Relaxed structures: Sr2HfSnO6

In Sr2HfSnO6, every Sn atom was replaced by Ge, Zr or Pb. Each began in the structure of Sr2HfSnO6, and the atoms and the lattice relaxed within its symmetry.

Sr2HfGeO6 (Fm-3m), held on the lattice of Sr2HfSnO6, relaxed in PBEsol (Quantum ESPRESSO):
{"group": "Fm-3m", "cell": {"a": 8.152}, "sites": [["Ge", "4b", 0, 0, 0.5], ["Hf", "4a", 0, 0, 0], ["O", "24e", 0, 0, 0.2584], ["Sr", "8c", 0.25, 0.25, 0.25]]}
